Relaxed structures: NbRu2Al

The amount of Ag in NbRu2Al was varied, by putting it in place of one Al atom in cells of 32 and 16 atoms. In each cell the atoms and the lattice relaxed.

Ag substituting for Al in NbRu2Al (Fm-3m), 12.5% Ag, relaxed in r2SCAN (our DFT code):
{"group": "Fm-3m", "cell": {"a": 12.333}, "sites": [["Ag", "4b", 0, 0, 0.5], ["Al", "4a", 0, 0, 0], ["Al", "24d", 0, 0.25, 0.25], ["Nb", "8c", 0.25, 0.25, 0.25], ["Nb", "24e", 0, 0, 0.2519], ["Ru", "32f", 0.1241, 0.1241, 0.1241], ["Ru", "32f", 0.1284, 0.1284, 0.3716]]}

Ag substituting for Al in NbRu2Al (Fm-3m), 12.5% Ag, relaxed in PBEsol (our DFT code):
{"group": "Fm-3m", "cell": {"a": 12.274}, "sites": [["Ag", "4b", 0, 0, 0.5], ["Al", "4a", 0, 0, 0], ["Al", "24d", 0, 0.25, 0.25], ["Nb", "8c", 0.25, 0.25, 0.25], ["Nb", "24e", 0, 0, 0.2523], ["Ru", "32f", 0.1242, 0.1242, 0.1242], ["Ru", "32f", 0.1284, 0.1284, 0.3716]]}

Ag substituting for Al in NbRu2Al (Fm-3m), 12.5% Ag, relaxed in r2SCAN+SOC (our DFT code):
{"group": "Fm-3m", "cell": {"a": 12.334}, "sites": [["Ag", "4b", 0, 0, 0.5], ["Al", "4a", 0, 0, 0], ["Al", "24d", 0, 0.25, 0.25], ["Nb", "8c", 0.25, 0.25, 0.25], ["Nb", "24e", 0, 0, 0.2519], ["Ru", "32f", 0.1242, 0.1242, 0.1242], ["Ru", "32f", 0.1284, 0.1284, 0.3716]]}

Ag substituting for Al in NbRu2Al (Fm-3m), 12.5% Ag, relaxed in HSE06 (our DFT code):
{"group": "Fm-3m", "cell": {"a": 12.276}, "sites": [["Ag", "4b", 0, 0, 0.5], ["Al", "4a", 0, 0, 0], ["Al", "24d", 0, 0.25, 0.25], ["Nb", "8c", 0.25, 0.25, 0.25], ["Nb", "24e", 0, 0, 0.2519], ["Ru", "32f", 0.1242, 0.1242, 0.1242], ["Ru", "32f", 0.1285, 0.1285, 0.3715]]}

Ag substituting for Al in NbRu2Al (Fm-3m), 25% Ag, relaxed in r2SCAN (our DFT code):
{"group": "Pm-3m", "cell": {"a": 6.182}, "sites": [["Ag", "1b", 0.5, 0.5, 0.5], ["Al", "3d", 0, 0, 0.5], ["Nb", "1a", 0, 0, 0], ["Nb", "3c", 0, 0.5, 0.5], ["Ru", "8g", 0.2447, 0.2447, 0.2447]]}

Ag substituting for Al in NbRu2Al (Fm-3m), 25% Ag, relaxed in PBEsol (our DFT code):
{"group": "Pm-3m", "cell": {"a": 6.151}, "sites": [["Ag", "1b", 0.5, 0.5, 0.5], ["Al", "3d", 0, 0, 0.5], ["Nb", "1a", 0, 0, 0], ["Nb", "3c", 0, 0.5, 0.5], ["Ru", "8g", 0.2448, 0.2448, 0.2448]]}

Ag substituting for Al in NbRu2Al (Fm-3m), 25% Ag, relaxed in r2SCAN+SOC (our DFT code):
{"group": "Pm-3m", "cell": {"a": 6.182}, "sites": [["Ag", "1b", 0.5, 0.5, 0.5], ["Al", "3d", 0, 0, 0.5], ["Nb", "1a", 0, 0, 0], ["Nb", "3c", 0, 0.5, 0.5], ["Ru", "8g", 0.2447, 0.2447, 0.2447]]}

Ag substituting for Al in NbRu2Al (Fm-3m), 25% Ag, relaxed in HSE06 (our DFT code):
{"group": "Pm-3m", "cell": {"a": 6.154}, "sites": [["Ag", "1b", 0.5, 0.5, 0.5], ["Al", "3d", 0, 0, 0.5], ["Nb", "1a", 0, 0, 0], ["Nb", "3c", 0, 0.5, 0.5], ["Ru", "8g", 0.2445, 0.2445, 0.2445]]}

Ag substituting for Al in NbRu2Al (Fm-3m), 25% Ag, relaxed in LDA (SIESTA):
{"group": "Pm-3m", "cell": {"a": 6.124}, "sites": [["Ag", "1b", 0.5, 0.5, 0.5], ["Al", "3d", 0, 0, 0.5], ["Nb", "1a", 0, 0, 0], ["Nb", "3c", 0, 0.5, 0.5], ["Ru", "8g", 0.2448, 0.2448, 0.2448]]}
